Relaxed structures from a DFT study of N on Se's site in GeSe2 (I-42d)

They can include metastable forms and reference structures, such as a clean host or a free molecule. Learned potentials proposed many of the starting structures, and made any amorphous part.

A periodic cell (Ge16NSe31, charge -1), relaxed in r2SCAN+rVV10:
48
Lattice="-11.5864 0 0 0 -11.5864 0 -5.7932 -5.7932 9.6418" pbc="T T T"
Ge -11.601 -5.831 0.03
Ge -5.778 -5.808 0.015
Ge -11.514 -11.315 0.196
Se -1.41 -1.406 1.146
N -10.614 -10.134 1.201
Se -4.336 -10.14 1.209
Se -1.405 -7.284 1.249
Se -7.225 -7.248 1.222
Se -4.335 -4.353 1.214
Se -10.162 -4.349 1.205
Se -7.218 -1.444 1.188
Ge -11.506 -8.947 2.206
Ge -5.787 -8.71 2.424
Ge -11.604 -2.855 2.365
Ge -5.776 -2.883 2.397
Se -10.138 -7.424 3.442
Se -10.127 -13.024 3.569
Se -4.335 -13.031 3.61
Se -13.064 -10.161 3.611
Se -7.189 -10.177 3.642
Se -4.345 -7.266 3.632
Se -13.013 -4.313 3.608
Se -7.226 -4.321 3.6
Ge -14.45 -8.697 4.824
Ge -8.688 -8.726 4.769
Ge -8.704 -2.889 4.788
Ge -2.894 -2.895 4.815
Se -7.27 -13.034 6.01
Se -10.132 -10.149 6.013
Se -7.26 -7.279 6.009
Se -10.118 -4.391 5.954
Se -4.33 -4.335 6.029
Se -13.051 -13.047 6.051
Se -4.324 -10.103 6.079
Se -13.051 -7.224 6.061
Ge -8.694 -11.581 7.233
Ge -8.658 -5.787 7.222
Ge -14.492 -11.593 7.253
Ge -14.478 -5.756 7.275
Se -12.984 -15.898 8.413
Se -7.292 -15.901 8.446
Se -10.118 -13.035 8.45
Se -13.016 -10.163 8.445
Se -7.212 -10.166 8.425
Se -10.139 -7.219 8.41
Se -15.91 -13.044 8.475
Se -15.943 -7.047 8.593
Ge -11.575 -17.361 9.628

A periodic cell (Ge16NSe31, charge +1), relaxed in r2SCAN+rVV10:
48
Lattice="-11.5864 0 0 0 -11.5864 0 -5.7932 -5.7932 9.6418" pbc="T T T"
Ge -5.865 -11.611 0.139
Ge -11.592 -5.784 0.143
Ge -5.653 -5.772 0.071
Se -1.728 -1.429 0.666
Se -1.415 -7.482 1.135
Se -10.268 -4.116 1.247
Se -4.326 -10.22 1.284
Se -7.12 -7.194 1.271
Se -4.161 -4.35 1.26
N -11.004 -10.614 1.356
Se -7.162 -1.602 1.366
Ge -11.721 -2.365 2.13
Ge -11.722 -9.108 2.315
Se -10.259 -11.942 2.454
Ge -5.715 -8.687 2.467
Ge -5.608 -2.962 2.532
Se -10.145 -7.628 3.299
Se -7.146 -10.205 3.599
Se -12.787 -3.923 3.6
Se -4.297 -12.967 3.697
Se -4.304 -7.253 3.698
Se -7.013 -4.506 3.736
Se -13.136 -10.28 3.805
Ge -8.748 -8.878 4.732
Ge -14.388 -14.339 4.898
Ge -14.477 -8.691 4.921
Ge -7.846 -3.401 5.621
Se -7.242 -12.768 5.718
Se -10.057 -4.241 5.853
Se -10.172 -10.251 6.03
Se -7.438 -7.326 5.973
Se -12.999 -7.196 6.031
Se -4.197 -4.311 6.006
Se -12.979 -12.998 6.212
Se -4.292 -10.104 6.233
Ge -8.991 -5.962 7.113
Ge -8.69 -11.634 7.264
Ge -14.401 -5.739 7.274
Ge -14.423 -11.549 7.417
Se -7.472 -15.905 8.108
Se -10.374 -7.299 8.418
Se -15.978 -7.12 8.379
Se -10.101 -13.09 8.469
Se -7.268 -10.215 8.502
Se -13.084 -15.911 8.632
Se -15.856 -12.985 8.646
Se -12.942 -10.112 8.583
Ge -5.916 -17.266 9.469

A periodic cell (Ge16NSe31, charge +3), relaxed in r2SCAN+rVV10:
48
Lattice="-11.5864 0 0 0 -11.5864 0 -5.7932 -5.7932 9.6418" pbc="T T T"
Ge -5.933 -5.851 0.032
Se -4.196 -10.1 1.039
Se -1.573 -1.558 1.015
Se -1.718 -7.19 1.118
Se -7.323 -7.574 1.175
Se -4.399 -4.482 1.183
Se -10.238 -4.441 1.166
Se -7.12 -1.304 1.188
Ge -11.686 -2.94 2.287
Ge -5.711 -2.86 2.317
Ge -5.701 -8.906 2.391
Ge -12.162 -8.181 2.856
N -10.451 -8.21 3.404
Se -9.168 -7.032 3.418
Se -10.252 -13.04 3.452
Se -4.266 -13.027 3.528
Se -7.203 -4.264 3.513
Se -7.084 -10.389 3.623
Se -4.442 -7.361 3.649
Se -13.065 -4.348 3.594
Se -13.083 -10.132 3.721
Ge -8.819 -2.918 4.628
Ge -2.911 -2.896 4.798
Ge -3.089 -8.825 4.939
Ge -8.138 -8.797 4.971
Se -10.167 -4.722 5.564
Se -10.005 -9.972 5.854
Se -13.125 -12.981 6.015
Se -13.097 -7.377 5.971
Se -4.331 -4.381 5.999
Se -7.454 -13.228 6.061
Se -4.507 -10.198 6.193
Se -6.914 -7.11 6.32
Ge -8.833 -11.604 7.147
Ge -8.729 -5.75 7.137
Ge -14.359 -5.714 7.168
Ge -14.619 -11.683 7.319
Se -12.735 -15.866 8.153
Se -7.341 -10.221 8.348
Se -10.107 -7.29 8.295
Se -7.195 -16.009 8.373
Se -10.274 -13.037 8.372
Se -16.081 -13.173 8.469
Se -13.201 -10.215 8.535
Ge -6.167 -6.521 8.817
Se -15.475 -6.937 8.931
Ge -11.454 -5.77 9.508
Ge -5.901 -11.633 9.583

A periodic cell (Ge16NSe31, atomic moments summing to 0.7 μB), relaxed in r2SCAN+rVV10:
48
Lattice="-11.5864 0 0 0 -11.5864 0 -5.7932 -5.7932 9.6418" pbc="T T T"
Ge -5.786 -5.803 -0.001
Ge -0.038 -5.831 0.035
Ge -11.518 -11.316 0.222
N -10.616 -10.135 1.237
Se -4.336 -10.148 1.195
Se -1.426 -7.371 1.187
Se -7.219 -7.251 1.207
Se -10.191 -4.361 1.223
Se -4.343 -4.342 1.189
Se -7.224 -1.449 1.151
Se -1.43 -1.385 1.184
Ge -11.512 -8.959 2.27
Ge -5.773 -8.69 2.409
Ge -11.622 -2.86 2.389
Ge -5.786 -2.877 2.38
Se -10.156 -7.401 3.47
Se -10.144 -13.001 3.563
Se -4.351 -13.035 3.612
Se -7.188 -10.146 3.623
Se -4.292 -7.257 3.599
Se -13.02 -4.328 3.627
Se -7.242 -4.301 3.59
Se -13.052 -10.206 3.653
Ge -8.706 -14.449 4.782
Ge -14.46 -8.72 4.835
Ge -8.682 -8.701 4.774
Ge -2.936 -2.915 4.816
Se -7.257 -13.013 5.991
Se -10.128 -10.144 5.997
Se -7.245 -7.245 5.996
Se -10.113 -4.369 5.958
Se -4.368 -4.374 6.016
Se -13.089 -13.071 6.05
Se -4.345 -10.119 6.076
Se -13.079 -7.238 6.074
Ge -8.697 -11.583 7.222
Ge -8.64 -5.754 7.216
Ge -14.516 -11.601 7.264
Ge -14.502 -5.758 7.287
Se -13.005 -15.896 8.422
Se -7.238 -15.859 8.431
Se -10.134 -13.031 8.425
Se -13.029 -10.162 8.432
Se -7.238 -10.164 8.445
Se -10.092 -7.207 8.417
Se -15.933 -13.056 8.492
Se -15.967 -7.055 8.609
Ge -11.577 -5.778 9.609

A periodic cell (Ge16NSe31, charge +2, atomic moments summing to 0.7 μB), relaxed in r2SCAN+rVV10:
48
Lattice="-11.5864 0 0 0 -11.5864 0 -5.7932 -5.7932 9.6418" pbc="T T T"
Ge -11.591 -5.782 0.085
Ge -5.655 -5.774 0.1
Ge -5.918 -11.594 0.174
Se -1.72 -1.424 0.698
Se -1.392 -7.476 1.102
Se -10.23 -4.14 1.188
Se -4.355 -10.228 1.306
Se -7.145 -7.188 1.282
Se -4.188 -4.312 1.28
Se -7.247 -1.65 1.331
N -10.969 -10.619 1.352
Ge -11.679 -2.417 2.069
Ge -11.671 -9.061 2.294
Se -10.199 -11.877 2.461
Ge -5.733 -8.672 2.482
Ge -5.654 -2.963 2.568
Se -10.12 -7.607 3.32
Se -7.129 -10.201 3.634
Se -12.726 -3.912 3.6
Se -4.311 -12.973 3.701
Se -13.145 -10.26 3.709
Se -4.293 -7.256 3.704
Se -7.037 -4.524 3.764
Ge -8.751 -8.885 4.761
Ge -14.359 -14.325 4.885
Ge -14.447 -8.679 4.925
Ge -7.871 -3.418 5.647
Se -7.249 -12.786 5.734
Se -10.076 -4.261 5.9
Se -10.206 -10.31 5.979
Se -7.448 -7.362 6.037
Se -12.953 -7.182 6.024
Se -4.189 -4.295 5.979
Se -12.941 -12.977 6.19
Se -4.282 -10.085 6.214
Ge -9.024 -5.989 7.148
Ge -14.4 -5.742 7.242
Ge -8.713 -11.646 7.265
Ge -14.397 -11.527 7.383
Se -7.518 -15.93 8.155
Se -15.978 -7.12 8.386
Se -10.104 -13.092 8.501
Se -7.277 -10.204 8.464
Se -10.396 -7.307 8.496
Se -13.123 -15.914 8.636
Se -15.836 -12.964 8.597
Se -12.897 -10.106 8.561
Ge -5.93 -5.687 9.461

A periodic cell (Ge32NSe63, charge -1), relaxed in r2SCAN+rVV10:
96
Lattice="0 -11.5864 -9.6418 -11.5864 0 -9.6418 11.5864 0 -9.6418" pbc="T T T"
Se -1.485 -10.184 -25.341
Ge -2.847 -8.708 -24.137
Se 1.454 -10.158 -22.914
Se -4.303 -10.11 -22.88
Se -1.428 -7.229 -22.93
Ge -2.88 -5.812 -21.703
Ge -8.705 -11.543 -21.627
Se -1.435 -10.154 -20.492
Se -7.226 -10.106 -20.464
Se 4.334 -10.144 -20.492
Se -4.346 -7.235 -20.494
Se 1.438 -7.238 -20.496
Se -1.454 -4.359 -20.487
Ge -5.797 -11.573 -19.282
Ge 5.793 -11.585 -19.295
Ge -5.781 -5.796 -19.268
Ge 0.005 -5.788 -19.283
Ge -11.507 -11.317 -19.077
N -10.594 -10.14 -18.079
Se -4.345 -10.139 -18.077
Se 1.442 -10.14 -18.076
Se 7.221 -10.141 -18.077
Se -7.228 -7.231 -18.063
Se -1.434 -7.247 -18.085
Se 4.359 -7.249 -18.084
Se -4.354 -4.334 -18.058
Se 1.427 -4.342 -18.068
Se -1.41 -1.404 -18.124
Ge -11.505 -8.962 -17.079
Ge -5.801 -8.708 -16.873
Ge 0.002 -8.691 -16.874
Ge 5.791 -8.696 -16.863
Ge -5.798 -2.888 -16.851
Ge -0.02 -2.845 -16.906
Se -10.165 -7.432 -15.82
Se -7.223 -10.178 -15.687
Se -1.435 -10.131 -15.664
Se 4.335 -10.137 -15.664
Se -4.356 -7.269 -15.666
Se 1.457 -7.253 -15.68
Se 7.241 -7.268 -15.656
Se -1.43 -4.306 -15.673
Se 4.34 -4.325 -15.68
Se 1.463 -1.435 -15.7
Se -7.249 -4.318 -15.637
Se -4.356 -1.449 -15.645
Ge -8.704 -8.738 -14.527
Ge -2.893 -8.693 -14.463
Ge 2.893 -8.692 -14.457
Ge -2.896 -2.896 -14.461
Ge 2.879 -2.89 -14.477
Ge -8.698 -2.875 -14.432
Se -4.304 -10.168 -13.275
Se -7.281 -7.265 -13.307
Se -1.462 -7.224 -13.28
Se 4.325 -7.225 -13.268
Se -10.142 -4.343 -13.256
Se -4.337 -4.342 -13.254
Se 1.449 -4.342 -13.254
Se 7.27 -4.345 -13.251
Se 1.454 -10.113 -13.233
Se -1.457 -1.472 -13.23
Se 4.324 -1.469 -13.247
Se -7.28 -1.425 -13.208
Ge -8.702 -5.818 -12.082
Ge -2.9 -5.796 -12.053
Ge -2.893 -0.004 -12.051
Ge 2.892 -0.002 -12.055
Ge -2.849 -11.573 -12.02
Ge 2.878 -5.803 -12.038
Se -4.354 -7.244 -10.866
Se -7.25 -4.378 -10.878
Se 7.239 -1.428 -10.865
Se -1.487 -10.095 -10.817
Se 1.461 -7.26 -10.819
Se -1.433 -4.388 -10.842
Se 4.341 -4.373 -10.835
Se -4.352 -1.429 -10.846
Se 1.458 -1.442 -10.832
Se -10.166 -1.262 -10.694
Ge -5.796 -5.803 -9.661
Ge -0.017 -5.846 -9.61
Ge 0.004 -0.004 -9.637
Se -4.354 -4.356 -8.455
Se -1.404 -7.286 -8.391
Se 1.428 -4.349 -8.446
Se -7.225 -1.454 -8.444
Se -1.433 -1.44 -8.421
Se 4.36 -1.436 -8.424
Ge -5.784 -2.899 -7.244
Ge 0.004 -2.906 -7.229
Se -1.453 -4.338 -6.028
Se -4.347 -1.461 -6.019
Se 1.439 -1.457 -6.018
Ge -2.88 -2.886 -4.811
Se -1.433 -1.464 -3.589

A periodic cell (Ge32NSe63, charge +1), relaxed in r2SCAN+rVV10:
96
Lattice="0 -11.5864 -9.6418 -11.5864 0 -9.6418 11.5864 0 -9.6418" pbc="T T T"
N 0.572 -10.721 -27.506
Ge -0.169 -9.214 -26.577
Se -1.667 -10.364 -25.159
Ge 2.81 -8.812 -24.158
Ge -2.966 -8.742 -24.055
Se 1.34 -10.15 -22.85
Se -1.459 -7.311 -22.924
Se -4.399 -10.13 -22.772
Ge -2.864 -5.857 -21.696
Ge -2.936 -11.57 -21.593
Ge 2.78 -11.556 -21.627
Se 4.343 -10.134 -20.566
Se -1.458 -4.335 -20.571
Se -4.34 -7.246 -20.46
Se -7.38 -10.183 -20.355
Se -1.476 -10.147 -20.377
Se 1.435 -7.141 -20.405
Ge 11.344 -11.555 -19.361
Ge 5.796 -11.574 -19.348
Ge -5.719 -5.773 -19.228
Ge 0.022 -5.626 -19.24
Se -1.801 -1.537 -18.514
Se -4.416 -10.181 -18.056
Se 1.448 -10.131 -18.075
Se 7.24 -10.137 -18.141
Se -7.236 -7.187 -18.082
Se 4.355 -7.247 -18.104
Se -4.296 -4.277 -18.064
Se 1.355 -4.054 -18.052
Se -1.401 -7.099 -18.04
Ge -0.177 -2.431 -17.097
Ge -5.843 -8.686 -16.901
Ge 5.798 -8.711 -16.906
Ge 0.028 -8.622 -16.919
Ge -5.752 -2.848 -16.852
Se 1.269 -0.449 -16.703
Se -10.252 -7.658 -15.961
Se -1.433 -10.08 -15.764
Se -7.243 -10.185 -15.698
Se 4.362 -10.15 -15.695
Se 7.235 -7.29 -15.672
Se -4.428 -7.222 -15.713
Se 1.49 -7.21 -15.697
Se 4.338 -4.463 -15.71
Se -7.216 -4.301 -15.687
Se -1.197 -3.993 -15.606
Se -4.338 -1.389 -15.63
Ge -2.896 -8.65 -14.564
Ge 2.898 -8.711 -14.512
Ge 8.706 -2.973 -14.478
Ge -2.882 -2.821 -14.421
Ge 3.4 -3.28 -13.994
Se 4.251 -1.2 -13.513
Se -4.341 -10.129 -13.407
Se -7.378 -7.269 -13.388
Se -1.461 -7.196 -13.391
Se 1.432 -10.153 -13.349
Se -10.158 -4.363 -13.324
Se -4.295 -4.354 -13.302
Se 7.273 -4.418 -13.266
Se 4.344 -7.3 -13.245
Se -7.293 -1.431 -13.228
Se 1.557 -4.327 -13.079
Se -1.477 -1.452 -13.097
Ge -2.916 -11.581 -12.184
Ge -8.73 -5.798 -12.096
Ge -2.894 -5.839 -12.104
Ge 2.822 -11.573 -12.049
Ge 2.912 -5.98 -11.918
Se -1.525 -10.055 -11.011
Se -4.382 -7.287 -10.957
Se 7.151 -1.413 -11.026
Se -7.216 -4.378 -10.943
Se 1.399 -7.42 -10.826
Se -1.397 -4.513 -10.816
Se 4.309 -4.427 -10.801
Se 1.433 -1.473 -10.773
Se -10.256 -1.36 -10.838
Se -4.414 -1.441 -10.81
Ge -5.802 -5.843 -9.729
Ge -0.028 -5.998 -9.567
Ge -5.877 -0.042 -9.588
Ge -0.023 -0.011 -9.568
Se -1.453 -7.598 -8.512
Se -4.334 -4.462 -8.473
Se 4.392 -1.447 -8.469
Se 1.42 -4.527 -8.382
Se -7.251 -1.595 -8.41
Se -1.446 -1.53 -8.435
Ge -5.724 -2.989 -7.275
Ge 0.003 -2.991 -7.249
Se -1.473 -4.418 -6.065
Se 1.44 -1.513 -6.086
Se -4.369 -1.544 -6.014
Ge 2.897 -2.895 -4.83
Se -1.451 -1.446 -3.719

A periodic cell (Ge16NSe31, charge +1), relaxed in r2SCAN+rVV10:
48
Lattice="-11.5864 0 0 0 -11.5864 0 -5.7932 -5.7932 9.6418" pbc="T T T"
Ge -11.49 -5.998 0.019
Ge -5.731 -5.847 0.025
Ge -0.274 -11.058 0.081
N -11.456 -9.413 1.029
Se -1.188 -7.983 0.998
Se -7.169 -1.438 1.117
Se -10.207 -4.413 1.225
Se -4.283 -4.353 1.165
Se -1.508 -1.212 1.202
Se -4.279 -10.177 1.264
Se -7.139 -7.268 1.285
Ge -5.739 -2.886 2.33
Ge -11.645 -2.792 2.275
Ge -5.699 -8.715 2.467
Ge -11.553 -8.967 2.859
Se -10.145 -12.989 3.474
Se -13.046 -4.277 3.484
Se -7.226 -4.305 3.508
Se -4.353 -13.035 3.603
Se -7.16 -10.203 3.606
Se -10.038 -7.4 3.633
Se -4.201 -7.282 3.638
Se -13.081 -10.269 4.005
Ge -8.693 -2.865 4.669
Ge -2.923 -2.915 4.769
Ge -8.54 -8.797 4.902
Ge -14.531 -8.673 5.072
Se -10.151 -4.394 5.758
Se -7.261 -13.008 5.904
Se -13.06 -13.12 6.027
Se -7.175 -7.244 6.035
Se -4.351 -4.356 5.987
Se -10.053 -10.134 6.134
Se -4.385 -10.166 6.216
Se -13.119 -7.23 6.3
Ge -8.741 -5.788 7.071
Ge -14.455 -11.656 7.287
Ge -8.685 -11.703 7.259
Ge -14.479 -5.582 7.371
Se -7.367 -15.765 8.096
Se -12.864 -15.78 8.409
Se -10.091 -7.188 8.39
Se -15.78 -13.187 8.511
Se -10.115 -13.137 8.471
Se -12.987 -10.226 8.46
Se -7.228 -10.367 8.587
Se -15.88 -6.653 8.976
Ge -11.526 -17.325 9.613

A periodic cell (Ge32NSe63, charge +1), relaxed in r2SCAN+rVV10:
96
Lattice="0 -11.5864 -9.6418 -11.5864 0 -9.6418 11.5864 0 -9.6418" pbc="T T T"
Ge 0.048 -8.978 -26.156
Se -1.46 -10.299 -24.987
Ge 2.95 -8.739 -23.996
Ge -2.883 -8.686 -23.936
Se -4.337 -10.136 -22.776
Se 1.497 -10.114 -22.742
Se -1.447 -7.238 -22.747
Ge -2.922 -5.752 -21.624
Ge 2.889 -5.789 -21.635
Se 4.398 -10.178 -20.456
Se -7.178 -10.022 -20.48
Se -1.436 -10.175 -20.391
Se -4.356 -7.188 -20.409
Se 1.457 -7.192 -20.377
Se -1.479 -4.287 -20.448
Ge -5.828 -11.551 -19.269
Ge 5.831 -5.844 -19.292
Ge -0.015 -5.712 -19.247
Se 1.468 -10.157 -18.06
Se 7.299 -10.201 -18.072
Se -1.424 -7.197 -18.051
Se 1.385 -4.164 -18.121
Se -4.397 -10.118 -18.043
Se 4.429 -7.291 -18.048
Se -7.272 -7.177 -18.048
Se -4.378 -4.304 -18.007
Se -1.514 -1.14 -18.004
Ge -5.855 -8.67 -16.872
Ge 0.023 -8.679 -16.895
Ge 5.895 -8.724 -16.86
Ge -0.05 -2.697 -16.921
Ge -5.81 -2.869 -16.778
Se -1.466 -4.204 -15.753
Se -7.346 -10.146 -15.739
Se -1.441 -10.128 -15.723
Se -4.401 -7.25 -15.665
Se 7.445 -7.297 -15.746
Se 1.489 -7.234 -15.722
Se 4.295 -4.305 -15.718
Se 1.422 -1.339 -15.651
Se 4.441 -10.122 -15.621
Se -10.137 -7.357 -15.629
Se -7.249 -4.296 -15.547
Se -4.408 -1.424 -15.526
Ge -2.917 -8.706 -14.534
Ge 2.946 -8.657 -14.508
Ge 8.683 -2.99 -14.521
Ge 2.884 -2.838 -14.51
Ge -8.74 -2.879 -14.36
Ge -2.913 -2.882 -14.412
Se -4.404 -10.177 -13.411
Se -1.46 -7.219 -13.378
Se 1.46 -10.088 -13.327
Se 4.396 -7.207 -13.321
Se 7.228 -4.378 -13.272
Se 1.472 -4.318 -13.296
Se 4.35 -1.442 -13.282
Se -7.24 -7.214 -13.225
Se -10.168 -4.366 -13.189
Se -4.313 -4.367 -13.201
Se -1.469 -1.518 -13.117
Se -7.378 -1.444 -13.046
Ge 8.568 -0.094 -12.203
Ge -2.883 -5.869 -12.064
Ge 2.973 -5.738 -12.122
Ge 2.851 -11.412 -11.951
Ge 2.947 -0.043 -11.99
Ge -2.892 -0.021 -11.945
Se -1.633 -10.057 -11.206
Se 1.586 -7.304 -10.99
Se 7.22 -1.508 -10.877
Se -4.308 -7.311 -10.837
Se -7.193 -4.38 -10.834
Se 4.349 -4.299 -10.842
Se 1.48 -1.487 -10.819
Se -4.383 -1.437 -10.789
Se -1.441 -4.535 -10.706
Se -10.172 -0.94 -10.411
Ge 0.128 -5.983 -9.71
Ge -0.269 -11.08 -9.589
Ge 5.771 -5.737 -9.596
Ge 0.044 -0.046 -9.604
Ge 5.833 -0.046 -9.622
Se -1.139 -7.988 -8.767
N 0.204 -9.419 -8.698
Se -1.39 -1.555 -8.464
Se 1.459 -4.568 -8.355
Se -4.35 -4.373 -8.446
Se -7.251 -1.449 -8.448
Se 4.364 -1.43 -8.38
Ge -5.8 -2.909 -7.273
Ge 0.024 -3.01 -7.241
Se -4.313 -1.513 -6.075
Se -1.426 -4.445 -6.044
Se 1.416 -1.519 -6.03
Se -1.492 -1.502 -3.692

A periodic cell (Ge16NSe31, charge +1), relaxed in r2SCAN+rVV10:
48
Lattice="-11.5864 0 0 0 -11.5864 0 -5.7932 -5.7932 9.6418" pbc="T T T"
Ge -0.291 -11.368 0.343
Se -7.2 -7.259 1.093
Se -4.318 -10.143 1.157
Se -1.447 -7.155 1.185
Se -4.304 -4.359 1.159
Se -10.156 -4.281 1.213
Se -7.171 -1.466 1.162
Se -1.597 -1.5 1.308
N -11.479 -10.232 1.851
Ge -5.805 -8.721 2.313
Ge -11.417 -8.412 2.303
Ge -5.745 -2.915 2.369
Ge -11.629 -2.889 2.461
Se -7.27 -10.156 3.508
Se -4.321 -7.313 3.526
Se -9.88 -7.141 3.486
Se -4.344 -13.091 3.644
Se -10.127 -13.039 3.601
Se -12.439 -10.249 3.551
Se -7.22 -4.328 3.561
Se -13.012 -4.379 3.685
Ge -2.938 -8.799 4.703
Ge -8.572 -8.673 4.794
Ge -8.649 -2.886 4.783
Ge -2.917 -2.955 4.85
Se -4.348 -10.237 5.949
Se -13.049 -13.082 6.037
Se -7.213 -12.994 5.959
Se -10.065 -10.026 6.038
Se -7.14 -7.207 6.003
Se -10.072 -4.373 5.959
Se -4.386 -4.387 6.05
Se -13.181 -7.356 6.068
Ge -14.473 -11.626 7.23
Ge -8.642 -11.551 7.178
Ge -8.618 -5.776 7.201
Ge -14.575 -5.796 7.33
Se -12.952 -15.972 8.339
Se -10.078 -12.992 8.373
Se -13.037 -10.159 8.409
Se -7.182 -10.08 8.358
Se -10.058 -7.236 8.384
Se -7.303 -15.83 8.457
Se -15.963 -13.007 8.475
Se -15.957 -6.915 8.932
Ge -11.545 -11.579 9.588
Ge -5.784 -11.484 9.617
Ge -11.532 -5.825 9.589

A periodic cell (Ge32NSe63, charge +1), relaxed in r2SCAN+rVV10:
96
Lattice="0 -11.5864 -9.6418 -11.5864 0 -9.6418 11.5864 0 -9.6418" pbc="T T T"
N 0.061 -10.23 -27.059
Se -0.863 -10.28 -25.351
Se -1.443 -7.373 -23.096
Se -4.323 -10.209 -23.012
Se 1.474 -10.039 -22.849
Ge -2.864 -5.916 -21.804
Ge 2.883 -11.575 -21.686
Ge 8.668 -11.556 -21.657
Ge 2.873 -5.794 -21.666
Se -4.333 -7.288 -20.555
Se -1.461 -4.45 -20.577
Se 4.341 -10.163 -20.467
Se -7.144 -10.06 -20.476
Se -1.461 -10.124 -20.518
Se 1.437 -7.254 -20.474
Ge -5.771 -11.565 -19.256
Ge -0.021 -11.555 -19.286
Ge -5.717 -5.792 -19.328
Ge -0.02 -5.818 -19.282
Ge 5.767 -5.799 -19.232
Ge 11.239 -11.363 -18.919
Se -4.314 -10.139 -18.051
Se 1.418 -10.118 -18.077
Se 7.151 -10.141 -18.052
Se -7.167 -7.194 -18.095
Se -1.469 -7.237 -18.059
Se -4.346 -4.324 -18.063
Se 1.38 -4.313 -18.097
Se 4.282 -7.228 -18.05
Se -1.631 -1.512 -17.964
Ge -5.77 -8.685 -16.885
Ge -0.029 -8.685 -16.859
Ge 5.673 -8.727 -16.868
Ge -5.845 -2.93 -16.848
Ge -0.062 -2.913 -16.841
Ge 5.825 -2.884 -16.828
Se 7.252 -7.326 -15.764
Se -9.853 -7.184 -15.82
Se -7.238 -10.156 -15.724
Se 4.341 -4.321 -15.658
Se 1.429 -1.472 -15.685
Se 4.269 -10.16 -15.608
Se -1.457 -10.122 -15.635
Se 1.415 -7.25 -15.644
Se -4.364 -7.25 -15.637
Se -1.483 -4.354 -15.617
Se -7.302 -4.299 -15.571
Se -4.459 -1.481 -15.591
Ge 8.683 -8.831 -14.67
Ge -8.596 -8.712 -14.456
Ge 2.884 -2.899 -14.457
Ge -2.906 -8.68 -14.438
Ge 2.822 -8.704 -14.415
Ge -2.947 -2.903 -14.444
Ge -8.745 -2.843 -14.358
Se 7.296 -4.413 -13.314
Se -1.475 -1.443 -13.282
Se 4.308 -1.41 -13.284
Se -4.353 -10.128 -13.246
Se 4.303 -7.286 -13.233
Se -7.23 -7.203 -13.249
Se -1.477 -7.226 -13.225
Se -10.173 -4.343 -13.202
Se -4.373 -4.339 -13.212
Se 1.459 -4.348 -13.234
Se 1.361 -10.075 -13.138
Se -7.413 -1.414 -13.004
Ge -2.898 -0.005 -12.055
Ge -2.928 -5.789 -12.024
Ge 2.909 -5.797 -12.034
Ge 2.795 -11.437 -11.842
Se 4.378 -4.364 -10.861
Se -1.504 -4.285 -10.855
Se 1.403 -1.413 -10.876
Se -4.336 -7.229 -10.768
Se 1.385 -7.175 -10.809
Se -7.261 -4.366 -10.807
Se -4.341 -1.427 -10.834
Se 7.243 -1.446 -10.836
Se -1.613 -10.019 -10.749
Se -10.168 -1.037 -10.283
Ge -0.006 -5.647 -9.652
Ge 5.762 -0.049 -9.628
Se -1.45 -7.12 -8.424
Se -4.36 -4.365 -8.39
Se 1.455 -4.263 -8.422
Se 4.313 -1.481 -8.427
Se -7.197 -1.44 -8.402
Se -1.445 -1.419 -8.425
Ge 0.15 -8.417 -7.331
Ge 0.021 -2.814 -7.195
Se -1.403 -4.276 -5.999
Se -4.327 -1.446 -5.962
Se 1.448 -1.384 -5.962
Ge -2.859 -2.872 -4.771
Se -1.44 -1.423 -3.522

A periodic cell (Ge16NSe31, charge +1), relaxed in r2SCAN+rVV10:
48
Lattice="-11.5864 0 0 0 -11.5864 0 -5.7932 -5.7932 9.6418" pbc="T T T"
Ge -0.081 -5.768 0.031
Ge -11.573 -11.458 0.108
Ge -5.709 -5.753 0.104
Se -4.161 -10.125 1.162
Se -1.734 -7.077 1.192
Se -7.092 -1.42 1.157
Se -1.437 -1.415 1.184
Se -7.076 -7.272 1.337
Se -10.211 -4.445 1.328
Se -4.243 -4.325 1.29
N -11.139 -10.08 1.355
Se -9.767 -8.894 1.973
Ge -12.249 -8.858 2.202
Ge -11.603 -2.852 2.424
Ge -5.693 -2.826 2.432
Ge -5.616 -8.773 2.466
Se -10.104 -12.985 3.534
Se -7.183 -4.253 3.593
Se -4.294 -12.973 3.676
Se -4.264 -7.26 3.714
Se -13.009 -4.241 3.716
Se -6.825 -10.351 3.765
Se -13.108 -10.147 3.912
Ge -8.72 -9.114 4.451
Ge -8.68 -14.437 4.767
Ge -14.475 -14.416 4.907
Ge -14.546 -8.645 5.091
Se -7.526 -7.271 5.468
Se -10.183 -10.211 5.939
Se -10.14 -4.309 5.945
Se -7.263 -13.011 6.027
Se -13.057 -12.949 6.117
Se -4.3 -4.324 6.092
Se -13.009 -7.2 6.161
Se -4.376 -10.054 6.347
Ge -8.701 -5.869 7.018
Ge -8.716 -11.58 7.218
Ge -14.382 -5.655 7.34
Ge -14.495 -11.581 7.418
Se -7.184 -16.044 8.243
Se -10.18 -12.999 8.423
Se -7.295 -10.118 8.432
Se -10.066 -7.244 8.36
Se -12.888 -15.829 8.496
Se -16.014 -13.048 8.528
Se -13.053 -10.151 8.634
Se -15.726 -7.018 8.756
Ge -11.436 -17.348 9.618
